Relaxed structures from a DFT study of Cr on Bi's site in Bi2Te3 (R-3m)

They can include metastable forms and reference structures, such as a clean host or a free molecule. Learned potentials proposed many of the starting structures, and made any amorphous part.

A periodic cell (Bi19CrTe30, charge +3), relaxed in r2SCAN+rVV10:
50
Lattice="-10.9873 3.8061 0 -2.1975 6.3435 -10.4599 -2.1975 -8.8809 -10.4599" pbc="T T T"
Te -4.419 -2.518 -20.882
Bi -8.763 -0.144 -18.973
Bi -13.171 0.002 -18.833
Te -6.606 -1.303 -17.123
Te -10.948 -1.235 -17.1
Te -13.189 2.547 -17.143
Te -8.77 -2.501 -14.257
Te -4.359 -2.456 -14.294
Te -6.564 1.315 -14.25
Te -13.167 -2.481 -14.243
Te -10.916 1.285 -14.202
Te -13.182 5.106 -14.244
Te -8.786 5.102 -14.248
Bi -13.231 0.031 -12.564
Bi -10.975 -3.801 -12.488
Bi -6.583 -3.794 -12.541
Bi -8.792 -0.012 -12.523
Bi -4.401 0.031 -12.456
Bi -6.571 3.797 -12.533
Bi -10.95 3.876 -12.535
Bi -13.177 7.59 -12.515
Te -8.771 -5.076 -10.476
Te -10.973 -1.256 -10.448
Te -4.399 2.545 -10.434
Te -8.768 2.583 -10.418
Te -11.018 6.331 -10.424
Te -6.609 6.328 -10.42
Te -4.381 -4.825 -10.295
Te -6.311 -1.432 -10.247
Te -2.514 -1.408 -10.15
Bi -2.231 -6.449 -8.487
Bi -8.855 -2.461 -8.498
Bi -10.96 1.355 -8.463
Cr -4.384 -2.599 -8.41
Bi -6.62 1.222 -8.407
Bi -2.226 1.245 -8.357
Bi -4.397 5.012 -8.34
Bi -8.788 5.062 -8.312
Te -6.263 -3.646 -7.118
Te -2.509 -3.607 -7.032
Te -4.439 -0.374 -6.896
Te -8.853 -0.031 -6.671
Te -6.597 3.719 -6.616
Te -11.023 3.771 -6.605
Te -2.201 3.772 -6.614
Te -2.197 -1.208 -3.825
Te -4.384 2.544 -3.823
Te -8.781 2.575 -3.78
Bi -2.207 1.304 -2.085
Bi -6.611 1.319 -2.02

A periodic cell (Bi19CrTe30, charge +3, atomic moments summing to 2.1 μB), relaxed in r2SCAN+rVV10:
50
Lattice="-10.9873 3.8061 0 -2.1975 6.3435 -10.4599 -2.1975 -8.8809 -10.4599" pbc="T T T"
Te -4.401 -2.543 -20.901
Bi -8.729 -0.033 -18.88
Bi -13.149 0.006 -18.81
Te -6.565 -1.274 -17.111
Te -10.942 -1.246 -17.082
Te -13.162 2.542 -17.121
Te -13.184 -2.526 -14.26
Te -8.775 -2.514 -14.273
Te -4.364 -2.496 -14.308
Te -10.933 1.275 -14.253
Te -6.591 1.321 -14.273
Te -13.197 5.109 -14.268
Te -8.81 5.072 -14.221
Bi -6.574 -3.817 -12.568
Bi -13.187 -0.009 -12.569
Bi -8.805 -0.005 -12.563
Bi -10.995 -3.807 -12.491
Bi -4.423 0.009 -12.543
Bi -6.624 3.786 -12.452
Bi -11 3.878 -12.512
Bi -13.219 7.613 -12.487
Te -8.771 -5.063 -10.465
Te -10.968 -1.258 -10.473
Te -4.412 2.517 -10.423
Te -8.788 2.572 -10.419
Te -11.005 6.331 -10.433
Te -6.598 6.35 -10.426
Te -4.379 -4.841 -10.324
Te -6.397 -1.364 -10.337
Te -2.405 -1.328 -10.284
Cr -4.395 -2.523 -8.679
Bi -2.191 -6.346 -8.453
Bi -8.73 -2.503 -8.402
Bi -6.599 1.218 -8.366
Bi -11.044 1.282 -8.418
Bi -2.217 1.234 -8.343
Bi -8.775 5.039 -8.34
Bi -4.373 5.039 -8.346
Te -6.275 -3.638 -6.984
Te -2.499 -3.645 -6.96
Te -4.427 -0.355 -6.871
Te -8.853 -0.024 -6.636
Te -11.01 3.769 -6.614
Te -6.588 3.757 -6.609
Te -2.183 3.775 -6.611
Te -2.231 -1.222 -3.786
Te -4.404 2.522 -3.829
Te -8.796 2.553 -3.772
Bi -2.236 1.256 -2.068
Bi -6.608 1.309 -2

A periodic cell (Bi19CrTe30, charge +1, atomic moments summing to 2.1 μB), relaxed in r2SCAN+rVV10:
50
Lattice="-10.9873 3.8061 0 -2.1975 6.3435 -10.4599 -2.1975 -8.8809 -10.4599" pbc="T T T"
Te -4.409 -2.533 -20.908
Bi -8.745 -0.018 -18.884
Bi -13.168 0.008 -18.832
Te -10.965 -1.258 -17.099
Te -6.583 -1.291 -17.115
Te -13.164 2.535 -17.121
Te -8.776 -2.505 -14.259
Te -4.363 -2.488 -14.286
Te -6.585 1.324 -14.257
Te -13.18 -2.52 -14.25
Te -10.943 1.297 -14.222
Te -13.189 5.115 -14.239
Te -8.819 5.085 -14.222
Bi -10.993 -3.803 -12.486
Bi -6.576 -3.799 -12.543
Bi -13.179 -0.011 -12.541
Bi -8.806 0.013 -12.542
Bi -4.409 0.015 -12.503
Bi -6.621 3.8 -12.475
Bi -10.992 3.868 -12.482
Bi -13.205 7.625 -12.478
Te -8.775 -5.076 -10.468
Te -10.976 -1.262 -10.474
Te -4.412 2.529 -10.433
Te -8.792 2.56 -10.43
Te -10.999 6.344 -10.432
Te -6.599 6.344 -10.431
Te -4.388 -4.883 -10.343
Te -6.398 -1.38 -10.341
Te -2.375 -1.336 -10.316
Cr -4.395 -2.538 -8.672
Bi -2.189 -6.337 -8.432
Bi -8.737 -2.512 -8.41
Bi -6.604 1.222 -8.383
Bi -2.224 1.223 -8.376
Bi -11.034 1.282 -8.41
Bi -4.379 5.047 -8.357
Bi -8.777 5.057 -8.349
Te -6.292 -3.655 -6.984
Te -2.491 -3.659 -6.96
Te -4.425 -0.345 -6.894
Te -8.842 -0.042 -6.639
Te -6.589 3.741 -6.622
Te -11.012 3.763 -6.631
Te -2.197 3.765 -6.631
Te -2.218 -1.227 -3.789
Te -4.391 2.537 -3.821
Te -8.789 2.561 -3.775
Bi -2.221 1.265 -2.064
Bi -6.602 1.307 -2.007

A periodic cell (Bi19CrTe30, charge -1, atomic moments summing to 3.4 μB), relaxed in r2SCAN+rVV10:
50
Lattice="-10.9873 3.8061 0 -2.1975 6.3435 -10.4599 -2.1975 -8.8809 -10.4599" pbc="T T T"
Bi -8.772 0.043 -18.853
Bi -13.189 0.003 -18.85
Te -10.991 -1.289 -17.125
Te -6.594 -1.288 -17.125
Te -13.204 2.526 -17.135
Te -13.158 -2.491 -14.25
Te -8.755 -2.485 -14.266
Te -4.356 -2.482 -14.264
Te -10.918 1.325 -14.256
Te -6.564 1.33 -14.263
Te -13.174 5.12 -14.222
Te -8.798 5.096 -14.235
Bi -8.786 0.044 -12.557
Bi -10.969 -3.789 -12.506
Bi -6.572 -3.797 -12.518
Bi -13.145 0.013 -12.514
Bi -4.4 0.02 -12.494
Bi -6.622 3.84 -12.484
Bi -13.192 7.635 -12.478
Bi -11.043 3.812 -12.404
Te -2.198 -8.866 -10.458
Te -8.783 -5.074 -10.469
Te -10.964 -1.261 -10.484
Te -6.582 6.344 -10.458
Te -4.395 -4.885 -10.38
Te -2.28 -1.286 -10.397
Te -8.775 2.542 -10.444
Te -4.406 2.534 -10.435
Te -10.982 6.349 -10.437
Te -6.423 -1.381 -10.344
Cr -4.452 -2.563 -8.605
Bi -2.209 -6.298 -8.433
Bi -8.741 -2.567 -8.397
Bi -6.592 1.186 -8.373
Bi -2.243 1.208 -8.388
Bi -11.047 1.265 -8.417
Bi -8.779 5.056 -8.385
Bi -4.395 5.054 -8.381
Te -2.473 -3.669 -6.93
Te -4.419 -0.323 -6.856
Te -6.479 -3.781 -6.814
Te -8.841 -0.06 -6.647
Te -6.597 3.74 -6.637
Te -11.011 3.759 -6.648
Te -2.218 3.756 -6.649
Te -2.185 -1.218 -3.783
Te -8.772 2.568 -3.786
Te -4.363 2.552 -3.818
Bi -2.192 1.288 -2.06
Bi -6.591 1.255 -2.045

A periodic cell (Bi19CrTe30, charge -3), relaxed in r2SCAN+rVV10:
50
Lattice="-10.9873 3.8061 0 -2.1975 6.3435 -10.4599 -2.1975 -8.8809 -10.4599" pbc="T T T"
Bi -13.178 -0.004 -18.871
Bi -8.74 0.002 -18.888
Te -10.969 -1.267 -17.147
Te -6.567 -1.291 -17.149
Te -13.156 2.515 -17.123
Te -13.136 -2.459 -14.258
Te -8.721 -2.462 -14.254
Te -4.34 -2.501 -14.26
Te -6.532 1.333 -14.269
Te -10.899 1.272 -14.18
Te -8.853 5.038 -14.221
Te -13.157 5.133 -14.235
Bi -10.968 -3.781 -12.518
Bi -6.53 -3.824 -12.501
Bi -8.698 -0.009 -12.508
Bi -4.361 -0.003 -12.504
Bi -11.002 3.764 -12.458
Bi -13.208 7.652 -12.507
Bi -13.138 0.017 -12.447
Bi -6.645 3.804 -12.449
Te -8.77 -5.094 -10.493
Te -10.943 -1.256 -10.5
Te -4.398 2.533 -10.463
Te -6.573 6.331 -10.494
Te -8.8 2.561 -10.44
Te -11.008 6.361 -10.447
Te -4.381 -4.858 -10.332
Te -6.383 -1.393 -10.344
Te -2.413 -1.342 -10.257
Cr -4.376 -2.617 -8.555
Bi -2.135 -6.3 -8.371
Bi -8.71 -2.562 -8.397
Bi -6.57 1.191 -8.352
Bi -11.041 1.251 -8.369
Bi -4.371 5.042 -8.414
Bi -8.789 5.062 -8.419
Bi -2.241 1.227 -8.343
Te -6.238 -3.693 -7.04
Te -2.579 -3.631 -6.989
Te -4.426 -0.56 -6.998
Te -8.822 -0.066 -6.655
Te -6.587 3.749 -6.66
Te -11.016 3.763 -6.647
Te -2.219 3.759 -6.64
Te -2.221 -1.185 -3.789
Te -4.36 2.53 -3.81
Te -8.755 2.588 -3.813
Bi -2.201 1.292 -2.056
Bi -6.64 1.24 -2.023
Te -10.963 3.811 -0.039

A periodic cell (Bi19CrTe30, charge -3, atomic moments summing to 3.4 μB), relaxed in r2SCAN+rVV10:
50
Lattice="-10.9873 3.8061 0 -2.1975 6.3435 -10.4599 -2.1975 -8.8809 -10.4599" pbc="T T T"
Bi -13.177 -0.002 -18.871
Bi -8.742 0.064 -18.9
Te -10.969 -1.257 -17.141
Te -6.604 -1.291 -17.139
Te -13.171 2.513 -17.129
Te -13.162 -2.475 -14.266
Te -8.764 -2.483 -14.255
Te -4.372 -2.487 -14.276
Te -10.914 1.322 -14.252
Te -6.576 1.327 -14.257
Te -13.176 5.125 -14.243
Te -8.828 5.064 -14.211
Bi -10.982 -3.766 -12.529
Bi -6.577 -3.808 -12.506
Bi -13.141 0.032 -12.544
Bi -8.706 0.005 -12.46
Bi -4.39 0.018 -12.531
Bi -6.644 3.822 -12.479
Bi -13.218 7.649 -12.514
Bi -11.075 3.755 -12.409
Te -13.184 -5.062 -10.47
Te -8.794 -5.074 -10.482
Te -10.98 -1.256 -10.486
Te -4.406 2.531 -10.45
Te -6.586 6.346 -10.472
Te -4.375 -4.897 -10.405
Te -6.464 -1.341 -10.403
Te -8.803 2.545 -10.443
Te -11.017 6.347 -10.438
Te -2.344 -1.321 -10.346
Cr -4.396 -2.587 -8.516
Bi -2.175 -6.302 -8.376
Bi -8.726 -2.553 -8.429
Bi -11.061 1.243 -8.382
Bi -6.583 1.196 -8.382
Bi -2.253 1.205 -8.377
Bi -8.783 5.081 -8.388
Bi -4.385 5.057 -8.407
Te -6.434 -3.75 -6.878
Te -2.363 -3.75 -6.811
Te -4.418 -0.298 -6.835
Te -8.818 -0.054 -6.665
Te -11.006 3.777 -6.656
Te -6.604 3.757 -6.658
Te -2.219 3.765 -6.661
Te -2.222 -1.186 -3.777
Te -4.385 2.547 -3.801
Te -8.78 2.569 -3.792
Bi -6.632 1.232 -2.038
Bi -2.198 1.319 -2.023

A periodic cell (Bi19CrTe30, charge -2, atomic moments summing to 4 μB), relaxed in r2SCAN+rVV10:
50
Lattice="-10.9873 3.8061 0 -2.1975 6.3435 -10.4599 -2.1975 -8.8809 -10.4599" pbc="T T T"
Bi -13.188 -0.009 -18.862
Bi -8.757 0.049 -18.879
Te -10.986 -1.286 -17.136
Te -6.6 -1.287 -17.128
Te -13.171 2.509 -17.127
Te -13.154 -2.483 -14.266
Te -8.753 -2.487 -14.26
Te -4.366 -2.479 -14.27
Te -10.929 1.324 -14.251
Te -6.571 1.328 -14.269
Te -13.182 5.13 -14.245
Te -8.816 5.085 -14.237
Bi -10.97 -3.781 -12.523
Bi -6.564 -3.792 -12.495
Bi -13.134 0.033 -12.524
Bi -8.709 -0.003 -12.475
Bi -4.397 0.022 -12.513
Bi -6.632 3.84 -12.499
Bi -13.207 7.639 -12.507
Bi -11.07 3.768 -12.415
Te -13.183 -5.064 -10.468
Te -8.788 -5.074 -10.476
Te -10.974 -1.26 -10.487
Te -8.799 2.546 -10.457
Te -4.401 2.541 -10.451
Te -6.587 6.345 -10.469
Te -4.388 -4.905 -10.385
Te -6.467 -1.337 -10.395
Te -2.323 -1.315 -10.367
Te -11 6.349 -10.447
Cr -4.439 -2.589 -8.504
Bi -2.178 -6.297 -8.39
Bi -8.728 -2.565 -8.412
Bi -11.057 1.239 -8.401
Bi -6.588 1.203 -8.386
Bi -2.262 1.205 -8.383
Bi -8.794 5.06 -8.402
Bi -4.391 5.066 -8.402
Te -6.467 -3.775 -6.831
Te -2.367 -3.758 -6.828
Te -4.435 -0.271 -6.838
Te -8.82 -0.055 -6.658
Te -11.02 3.755 -6.655
Te -6.605 3.759 -6.653
Te -2.222 3.766 -6.657
Te -2.205 -1.192 -3.783
Te -8.774 2.573 -3.8
Te -4.368 2.565 -3.807
Bi -6.605 1.246 -2.049
Bi -2.184 1.337 -2.035

A periodic cell (Bi19CrTe30, atomic moments summing to 2.7 μB), relaxed in r2SCAN+rVV10:
50
Lattice="-10.9873 3.8061 0 -2.1975 6.3435 -10.4599 -2.1975 -8.8809 -10.4599" pbc="T T T"
Te -4.407 -2.529 -20.909
Bi -8.762 0.01 -18.884
Bi -13.185 0.013 -18.832
Te -10.977 -1.259 -17.108
Te -6.601 -1.29 -17.115
Te -13.184 2.538 -17.127
Te -8.768 -2.492 -14.259
Te -4.358 -2.482 -14.275
Te -6.578 1.328 -14.25
Te -13.177 -2.512 -14.242
Te -10.939 1.308 -14.209
Te -13.18 5.123 -14.231
Te -8.807 5.082 -14.219
Bi -10.981 -3.799 -12.493
Bi -6.576 -3.792 -12.537
Bi -13.173 -0.003 -12.519
Bi -8.798 0.025 -12.534
Bi -4.401 0.022 -12.497
Bi -6.605 3.813 -12.464
Bi -10.98 3.872 -12.477
Bi -13.185 7.635 -12.471
Te -8.784 -5.079 -10.473
Te -10.979 -1.263 -10.477
Te -4.401 -4.893 -10.371
Te -6.408 -1.387 -10.356
Te -4.404 2.53 -10.433
Te -8.792 2.554 -10.428
Te -10.99 6.346 -10.428
Te -6.595 6.339 -10.434
Te -2.376 -1.341 -10.316
Cr -4.403 -2.551 -8.686
Bi -2.211 -6.319 -8.43
Bi -8.744 -2.529 -8.419
Bi -6.6 1.206 -8.388
Bi -2.226 1.218 -8.38
Bi -11.044 1.275 -8.409
Bi -4.393 5.05 -8.361
Bi -8.783 5.058 -8.361
Te -6.311 -3.668 -6.971
Te -2.501 -3.658 -6.954
Te -4.417 -0.358 -6.906
Te -8.842 -0.051 -6.647
Te -6.598 3.73 -6.627
Te -11.015 3.76 -6.628
Te -2.211 3.76 -6.633
Te -2.195 -1.238 -3.782
Te -4.378 2.535 -3.814
Te -8.77 2.564 -3.777
Bi -2.205 1.257 -2.061
Bi -6.588 1.292 -2.014

A periodic cell (Bi19CrTe30, charge +2, atomic moments summing to 1.5 μB), relaxed in r2SCAN+rVV10:
50
Lattice="-10.9873 3.8061 0 -2.1975 6.3435 -10.4599 -2.1975 -8.8809 -10.4599" pbc="T T T"
Te -4.414 -2.539 -20.9
Bi -8.763 -0.021 -18.882
Bi -13.178 0.009 -18.815
Te -10.973 -1.253 -17.09
Te -6.603 -1.282 -17.111
Te -13.193 2.542 -17.121
Te -8.776 -2.504 -14.266
Te -4.363 -2.494 -14.291
Te -6.588 1.326 -14.257
Te -13.194 5.113 -14.254
Te -13.182 -2.517 -14.249
Te -10.934 1.283 -14.228
Te -8.806 5.073 -14.217
Bi -6.579 -3.81 -12.558
Bi -10.991 -3.804 -12.491
Bi -13.185 0 -12.534
Bi -8.802 0.007 -12.54
Bi -4.422 0.011 -12.525
Bi -10.991 3.882 -12.499
Bi -13.21 7.618 -12.492
Bi -6.616 3.8 -12.447
Te -8.785 -5.069 -10.467
Te -10.983 -1.268 -10.467
Te -4.417 2.517 -10.423
Te -8.796 2.562 -10.42
Te -11.009 6.338 -10.428
Te -6.607 6.345 -10.431
Te -4.397 -4.863 -10.342
Te -6.407 -1.379 -10.335
Te -2.402 -1.333 -10.288
Cr -4.403 -2.529 -8.673
Bi -2.221 -6.355 -8.449
Bi -8.749 -2.518 -8.399
Bi -6.61 1.211 -8.368
Bi -11.06 1.271 -8.417
Bi -8.793 5.041 -8.351
Bi -4.4 5.039 -8.353
Bi -2.232 1.233 -8.348
Te -6.298 -3.657 -6.98
Te -2.518 -3.653 -6.956
Te -4.433 -0.35 -6.873
Te -8.863 -0.036 -6.639
Te -6.608 3.747 -6.612
Te -11.025 3.764 -6.616
Te -2.211 3.775 -6.616
Te -2.22 -1.224 -3.787
Te -4.394 2.525 -3.823
Te -8.788 2.558 -3.775
Bi -2.227 1.264 -2.058
Bi -6.602 1.304 -2.009

A periodic cell (Bi19CrTe30, charge +2, atomic moments summing to 2.7 μB), relaxed in r2SCAN+rVV10:
50
Lattice="-10.9873 3.8061 0 -2.1975 6.3435 -10.4599 -2.1975 -8.8809 -10.4599" pbc="T T T"
Te -4.406 -2.535 -20.911
Bi -8.726 -0.024 -18.872
Bi -13.149 0.005 -18.827
Te -10.946 -1.253 -17.092
Te -6.557 -1.285 -17.116
Te -13.149 2.534 -17.12
Te -13.187 -2.526 -14.258
Te -8.783 -2.517 -14.27
Te -4.371 -2.492 -14.295
Te -6.592 1.322 -14.265
Te -13.199 5.111 -14.254
Te -10.953 1.291 -14.245
Te -8.826 5.086 -14.215
Bi -6.58 -3.808 -12.551
Bi -13.186 -0.018 -12.562
Bi -8.815 0.002 -12.571
Bi -11.002 -3.807 -12.488
Bi -4.419 0.011 -12.52
Bi -6.63 3.794 -12.46
Bi -11.002 3.868 -12.497
Bi -13.224 7.624 -12.474
Te -8.772 -5.07 -10.463
Te -10.97 -1.255 -10.477
Te -4.414 2.527 -10.43
Te -8.795 2.568 -10.426
Te -11.008 6.337 -10.435
Te -6.599 6.348 -10.427
Te -4.38 -4.863 -10.326
Te -6.395 -1.371 -10.337
Te -2.394 -1.344 -10.301
Cr -4.389 -2.531 -8.674
Bi -2.17 -6.334 -8.437
Bi -8.725 -2.504 -8.412
Bi -6.6 1.227 -8.378
Bi -2.218 1.222 -8.361
Bi -11.03 1.283 -8.409
Bi -4.364 5.043 -8.355
Bi -8.769 5.047 -8.34
Te -2.482 -3.661 -6.958
Te -6.28 -3.642 -6.981
Te -4.43 -0.348 -6.885
Te -8.838 -0.037 -6.635
Te -11.007 3.765 -6.624
Te -6.577 3.751 -6.616
Te -2.179 3.765 -6.624
Te -2.239 -1.222 -3.785
Te -4.41 2.532 -3.824
Te -8.803 2.557 -3.773
Bi -2.236 1.264 -2.069
Bi -6.615 1.314 -1.994

A periodic cell (Bi37CrTe57, charge -1, atomic moments summing to 3.4 μB), relaxed in r2SCAN+rVV10:
95
Lattice="-4.3949 10.1496 -10.4599 -15.3822 3.8061 0 -4.3949 12.687 10.4599" pbc="T T T"
Bi -17.596 12.679 -8.434
Bi -13.194 12.691 -8.433
Bi -8.805 12.698 -8.44
Te -4.398 7.6 -6.739
Te -15.381 11.413 -6.739
Te -10.985 11.418 -6.74
Te -6.6 11.417 -6.739
Te -17.585 15.221 -6.739
Te -13.185 15.218 -6.735
Te -8.782 15.238 -6.732
Te -10.985 6.36 -3.719
Te -6.582 6.363 -3.704
Te -17.587 10.164 -3.715
Te -13.175 10.163 -3.723
Te -8.783 10.169 -3.713
Te -4.392 10.169 -3.728
Te -15.366 13.972 -3.716
Te -10.928 13.951 -3.69
Te -6.594 13.97 -3.717
Te -17.576 17.773 -3.707
Te -13.178 17.764 -3.745
Te -8.774 17.781 -3.728
Bi -13.179 5.08 -2.031
Bi -8.777 5.088 -2.016
Bi -4.381 5.13 -1.98
Bi -15.366 8.891 -2.033
Bi -10.968 8.896 -2.014
Bi -6.57 8.908 -2.012
Bi -17.555 12.706 -2.026
Bi -13.148 12.696 -2.01
Bi -8.738 12.684 -1.981
Bi -19.767 16.509 -2.021
Bi -15.418 16.473 -1.968
Bi -10.985 16.512 -2.022
Bi -6.59 16.505 -2.016
Bi -17.573 20.318 -2.021
Bi -13.182 20.28 -2.034
Bi -8.793 20.312 -2.031
Te -0.004 0.011 0.009
Te -10.989 3.81 0.001
Te -6.596 3.82 0.001
Te -2.196 3.83 0.006
Te -13.186 7.613 -0.005
Te -8.787 7.616 0.002
Te -15.378 11.418 -0.019
Te -10.976 11.417 0
Te -17.631 15.197 0.016
Te -13.17 15.225 0.001
Te -8.785 15.213 0.015
Te -19.78 19.034 0.003
Te -15.386 19.041 0.008
Te -10.979 19.032 0.012
Te -21.98 22.84 0.005
Te -17.586 22.834 0.009
Te -13.193 22.835 0.011
Te -4.4 7.81 0.1
Te -6.446 11.325 0.1
Cr -4.437 10.126 1.82
Bi -10.995 6.341 2.031
Bi -15.401 6.359 2.033
Bi -13.196 10.146 2.027
Bi -17.618 10.22 2.027
Bi -15.444 13.941 2.023
Bi -11.006 13.931 2.036
Bi -6.576 13.881 2.041
Bi -17.631 17.707 2.028
Bi -13.214 17.743 2.025
Bi -8.795 17.729 2.036
Bi -19.8 21.545 2.037
Bi -15.412 21.548 2.037
Bi -11.008 21.558 2.025
Bi -6.597 6.405 2.073
Bi -8.751 10.115 2.069
Te -17.824 12.842 3.496
Te -19.776 16.17 3.497
Te -6.483 8.941 3.635
Te -15.398 8.91 3.714
Te -10.995 8.872 3.725
Te -13.21 12.673 3.724
Te -8.785 12.67 3.744
Te -15.395 16.472 3.722
Te -10.998 16.478 3.727
Te -6.583 16.451 3.737
Te -17.599 20.268 3.73
Te -13.192 20.282 3.727
Te -15.395 11.433 6.744
Te -10.983 11.438 6.745
Te -6.598 11.455 6.742
Te -17.582 15.232 6.736
Te -13.184 15.235 6.747
Te -19.785 19.024 6.731
Te -8.797 15.301 6.783
Bi -15.382 13.967 8.438
Bi -10.981 13.979 8.465
Bi -6.588 13.98 8.456

A periodic cell (Bi37CrTe57, charge -2, atomic moments summing to 4 μB), relaxed in r2SCAN+rVV10:
95
Lattice="-4.3949 10.1496 -10.4599 -15.3822 3.8061 0 -4.3949 12.687 10.4599" pbc="T T T"
Te -19.776 13.961 -10.452
Bi -17.603 12.677 -8.433
Bi -13.194 12.69 -8.428
Bi -8.799 12.691 -8.439
Te -4.402 7.598 -6.735
Te -15.383 11.418 -6.736
Te -10.986 11.421 -6.734
Te -6.598 11.413 -6.735
Te -17.586 15.22 -6.737
Te -13.189 15.218 -6.722
Te -8.791 15.231 -6.72
Te -10.98 6.361 -3.717
Te -6.576 6.356 -3.705
Te -17.577 10.154 -3.713
Te -13.177 10.165 -3.719
Te -8.779 10.172 -3.709
Te -4.384 10.166 -3.712
Te -10.953 13.946 -3.698
Te -15.394 13.974 -3.698
Te -6.595 13.965 -3.708
Te -17.589 17.769 -3.697
Te -13.21 17.751 -3.729
Te -8.783 17.779 -3.727
Bi -13.18 5.076 -2.037
Bi -8.765 5.092 -2.015
Bi -15.361 8.881 -2.035
Bi -10.959 8.9 -2.022
Bi -6.556 8.902 -2.004
Bi -17.559 12.686 -2
Bi -13.137 12.708 -2.019
Bi -19.773 16.505 -2.002
Bi -10.995 16.476 -2.033
Bi -6.601 16.502 -2.023
Bi -17.576 20.319 -2.024
Bi -13.191 20.256 -2.042
Bi -8.804 20.312 -2.042
Bi -4.372 5.19 -1.936
Bi -8.685 12.646 -1.926
Bi -15.455 16.452 -1.933
Te -10.987 3.805 0.003
Te -6.593 3.804 -0.002
Te -2.197 3.818 0.009
Te -13.185 7.609 0.001
Te -8.792 7.614 0.003
Te -15.378 11.401 -0.003
Te -10.981 11.42 0
Te -13.176 15.223 0.006
Te -8.791 15.224 0.006
Te -19.785 19.036 0.013
Te -15.387 19.047 0.013
Te -10.981 19.034 0.007
Te -21.978 22.842 0.007
Te -17.582 22.836 0.015
Te -13.187 22.837 0.014
Te -4.407 7.791 0.107
Te -6.482 11.342 0.076
Te -17.678 15.169 0.069
Bi -15.403 6.35 2.033
Bi -10.991 6.334 2.036
Bi -13.191 10.135 2.034
Cr -4.424 10.168 1.97
Bi -11.001 13.931 2.039
Bi -13.229 17.741 2.019
Bi -8.807 17.729 2.031
Bi -19.802 21.553 2.038
Bi -15.418 21.555 2.041
Bi -11.014 21.55 2.023
Bi -6.598 6.396 2.076
Bi -8.752 10.12 2.077
Bi -17.609 10.219 2.059
Bi -15.451 13.911 2.056
Bi -6.568 13.896 2.063
Bi -17.652 17.72 2.064
Te -6.461 8.946 3.62
Te -17.753 12.785 3.582
Te -19.784 16.298 3.591
Te -15.386 8.891 3.724
Te -10.987 8.864 3.734
Te -13.193 12.666 3.73
Te -15.398 16.468 3.727
Te -11.003 16.477 3.724
Te -6.591 16.458 3.735
Te -17.598 20.283 3.74
Te -13.191 20.281 3.726
Te -8.785 12.67 3.753
Te -15.395 11.431 6.738
Te -10.992 11.422 6.743
Te -6.599 11.452 6.741
Te -17.574 15.231 6.732
Te -13.175 15.233 6.75
Te -19.777 19.02 6.724
Te -8.784 15.279 6.774
Bi -15.373 13.962 8.43
Bi -10.951 13.981 8.447
Bi -6.597 13.989 8.448

A periodic cell (Bi37CrTe57, atomic moments summing to 2.7 μB), relaxed in r2SCAN+rVV10:
95
Lattice="-4.3949 10.1496 -10.4599 -15.3822 3.8061 0 -4.3949 12.687 10.4599" pbc="T T T"
Bi -17.592 12.68 -8.438
Bi -13.194 12.688 -8.441
Bi -8.8 12.684 -8.442
Te -13.161 15.234 -6.76
Te -4.395 7.599 -6.742
Te -15.379 11.411 -6.745
Te -10.986 11.413 -6.743
Te -6.594 11.411 -6.744
Te -17.575 15.222 -6.746
Te -8.78 15.225 -6.749
Te -4.389 10.164 -3.75
Te -13.184 17.758 -3.758
Te -10.988 6.351 -3.733
Te -6.585 6.355 -3.723
Te -17.58 10.156 -3.731
Te -13.175 10.16 -3.73
Te -8.78 10.163 -3.726
Te -15.365 13.968 -3.723
Te -10.946 13.951 -3.697
Te -6.591 13.968 -3.728
Te -17.573 17.771 -3.719
Te -8.788 17.773 -3.72
Bi -17.558 12.691 -2.054
Bi -13.179 5.076 -2.038
Bi -8.782 5.084 -2.029
Bi -4.381 5.102 -2.015
Bi -15.363 8.88 -2.039
Bi -10.971 8.884 -2.028
Bi -6.572 8.896 -2.04
Bi -13.165 12.683 -2.01
Bi -8.767 12.693 -2.023
Bi -19.77 16.509 -2.046
Bi -15.378 16.496 -2.015
Bi -10.966 16.508 -2.005
Bi -6.584 16.508 -2.018
Bi -17.578 20.317 -2.025
Bi -13.178 20.304 -2.023
Bi -8.788 20.312 -2.029
Te -0.004 0.008 0.002
Te -10.987 3.809 -0.005
Te -6.589 3.82 -0.007
Te -2.196 3.819 -0.006
Te -13.183 7.611 -0.012
Te -8.78 7.616 -0.013
Te -15.378 11.412 -0.024
Te -10.969 11.415 -0.004
Te -13.183 15.217 0.001
Te -8.789 15.208 0.007
Te -19.78 19.029 -0.007
Te -15.395 19.034 0.003
Te -10.989 19.026 0.009
Te -21.982 22.835 0
Te -17.585 22.837 0.001
Te -13.196 22.83 0.002
Te -4.394 7.808 0.085
Te -6.427 11.316 0.093
Te -17.728 15.137 0.08
Cr -4.403 10.143 1.716
Bi -15.395 6.35 2.026
Bi -10.99 6.341 2.015
Bi -6.572 6.369 2.009
Bi -13.193 10.143 2.019
Bi -8.758 10.142 2.018
Bi -17.616 10.186 2.001
Bi -15.437 13.944 2.019
Bi -11.009 13.936 2.039
Bi -6.583 13.897 2.024
Bi -17.619 17.719 2.024
Bi -13.212 17.745 2.028
Bi -8.797 17.735 2.032
Bi -19.795 21.549 2.027
Bi -15.41 21.549 2.036
Bi -11.004 21.555 2.023
Te -17.88 12.852 3.436
Te -19.78 16.138 3.444
Te -6.314 9.03 3.476
Te -15.401 8.908 3.705
Te -10.969 8.879 3.703
Te -13.215 12.668 3.723
Te -8.786 12.67 3.729
Te -15.399 16.471 3.721
Te -10.998 16.482 3.725
Te -6.581 16.451 3.726
Te -17.602 20.268 3.729
Te -13.192 20.283 3.725
Te -15.398 11.436 6.737
Te -10.984 11.433 6.738
Te -6.605 11.439 6.738
Te -17.593 15.225 6.729
Te -13.191 15.231 6.737
Te -19.787 19.014 6.721
Te -8.797 15.278 6.768
Bi -15.384 13.969 8.432
Bi -10.99 13.966 8.449
Bi -6.581 13.967 8.447
